Relaxed structures: CdZn4Se5

In CdZn4Se5, every Se atom was replaced by S or Te. Each began in the structure of CdZn4Se5, and the atoms and the lattice relaxed within its symmetry.

CdZn4S5 (R3m), held on the lattice of CdZn4Se5, relaxed in PBEsol (VASP):
{"group": "R3m", "cell": {"a": 4.041, "c": 49.845}, "sites": [["Cd", "3a", 0, 0, 0.9996], ["S", "3a", 0, 0, 0.1501], ["S", "3a", 0, 0, 0.3543], ["S", "3a", 0, 0, 0.5482], ["S", "3a", 0, 0, 0.7521], ["S", "3a", 0, 0, 0.9463], ["Zn", "3a", 0, 0, 0.1988], ["Zn", "3a", 0, 0, 0.4029], ["Zn", "3a", 0, 0, 0.5969], ["Zn", "3a", 0, 0, 0.8008]]}
